Relaxed structures: Rh7Al

Biaxial strain was applied to Rh7Al in the (001) plane. Positive strain is tensile. The atoms and the rest of the lattice relaxed, so that the only stress is the imposed one.

Rh7Al (Fm-3m), relaxed in BEEF-vdW (VASP):
{"group": "Fm-3m", "cell": {"a": 7.685}, "sites": [["Al", "4b", 0, 0, 0.5], ["Rh", "4a", 0, 0, 0], ["Rh", "24d", 0, 0.25, 0.25]]}

Rh7Al (Fm-3m), -0.75% biaxial strain in the (001) plane, relaxed in r2SCAN (VASP):
{"group": "I4/mmm", "cell": {"a": 5.331, "c": 7.652}, "sites": [["Al", "2b", 0, 0, 0.5], ["Rh", "2a", 0, 0, 0], ["Rh", "4c", 0, 0.5, 0], ["Rh", "8f", 0.25, 0.25, 0.25]]}

Rh7Al (Fm-3m), -0.75% biaxial strain in the (001) plane, relaxed in PBEsol (VASP):
{"group": "I4/mmm", "cell": {"a": 5.3, "c": 7.607}, "sites": [["Al", "2b", 0, 0, 0.5], ["Rh", "2a", 0, 0, 0], ["Rh", "4c", 0, 0.5, 0], ["Rh", "8f", 0.25, 0.25, 0.25]]}

Rh7Al (Fm-3m), -0.75% biaxial strain in the (001) plane, relaxed in BEEF-vdW (VASP):
{"group": "I4/mmm", "cell": {"a": 5.393, "c": 7.741}, "sites": [["Al", "2b", 0, 0, 0.5], ["Rh", "2a", 0, 0, 0], ["Rh", "4c", 0, 0.5, 0], ["Rh", "8f", 0.25, 0.25, 0.25]]}

Rh7Al (Fm-3m), -1.5% biaxial strain in the (001) plane, relaxed in r2SCAN (VASP):
{"group": "I4/mmm", "cell": {"a": 5.29, "c": 7.709}, "sites": [["Al", "2b", 0, 0, 0.5], ["Rh", "2a", 0, 0, 0], ["Rh", "4c", 0, 0.5, 0], ["Rh", "8f", 0.25, 0.25, 0.25]]}

Rh7Al (Fm-3m), -1.5% biaxial strain in the (001) plane, relaxed in PBEsol (VASP):
{"group": "I4/mmm", "cell": {"a": 5.26, "c": 7.664}, "sites": [["Al", "2b", 0, 0, 0.5], ["Rh", "2a", 0, 0, 0], ["Rh", "4c", 0, 0.5, 0], ["Rh", "8f", 0.25, 0.25, 0.25]]}

Rh7Al (Fm-3m), -1.5% biaxial strain in the (001) plane, relaxed in BEEF-vdW (VASP):
{"group": "I4/mmm", "cell": {"a": 5.352, "c": 7.798}, "sites": [["Al", "2b", 0, 0, 0.5], ["Rh", "2a", 0, 0, 0], ["Rh", "4c", 0, 0.5, 0], ["Rh", "8f", 0.25, 0.25, 0.25]]}

Rh7Al (Fm-3m), -2.25% biaxial strain in the (001) plane, relaxed in r2SCAN (VASP):
{"group": "I4/mmm", "cell": {"a": 5.25, "c": 7.767}, "sites": [["Al", "2b", 0, 0, 0.5], ["Rh", "2a", 0, 0, 0], ["Rh", "4c", 0, 0.5, 0], ["Rh", "8f", 0.25, 0.25, 0.25]]}

Rh7Al (Fm-3m), -2.25% biaxial strain in the (001) plane, relaxed in PBEsol (VASP):
{"group": "I4/mmm", "cell": {"a": 5.22, "c": 7.723}, "sites": [["Al", "2b", 0, 0, 0.5], ["Rh", "2a", 0, 0, 0], ["Rh", "4c", 0, 0.5, 0], ["Rh", "8f", 0.25, 0.25, 0.25]]}

Rh7Al (Fm-3m), -2.25% biaxial strain in the (001) plane, relaxed in BEEF-vdW (VASP):
{"group": "I4/mmm", "cell": {"a": 5.312, "c": 7.856}, "sites": [["Al", "2b", 0, 0, 0.5], ["Rh", "2a", 0, 0, 0], ["Rh", "4c", 0, 0.5, 0], ["Rh", "8f", 0.25, 0.25, 0.25]]}

Rh7Al (Fm-3m), -2.25% biaxial strain in the (001) plane, other dimensions held, relaxed in r2SCAN (VASP):
{"group": "I4/mmm", "cell": {"a": 5.25, "c": 7.596}, "sites": [["Al", "2b", 0, 0, 0.5], ["Rh", "2a", 0, 0, 0], ["Rh", "4c", 0, 0.5, 0], ["Rh", "8f", 0.25, 0.25, 0.25]]}

Rh7Al (Fm-3m), -2.25% biaxial strain in the (001) plane, other dimensions held, relaxed in PBEsol (VASP):
{"group": "I4/mmm", "cell": {"a": 5.22, "c": 7.552}, "sites": [["Al", "2b", 0, 0, 0.5], ["Rh", "2a", 0, 0, 0], ["Rh", "4c", 0, 0.5, 0], ["Rh", "8f", 0.25, 0.25, 0.25]]}

Rh7Al (Fm-3m), -2.25% biaxial strain in the (001) plane, other dimensions held, relaxed in BEEF-vdW (VASP):
{"group": "I4/mmm", "cell": {"a": 5.312, "c": 7.685}, "sites": [["Al", "2b", 0, 0, 0.5], ["Rh", "2a", 0, 0, 0], ["Rh", "4c", 0, 0.5, 0], ["Rh", "8f", 0.25, 0.25, 0.25]]}
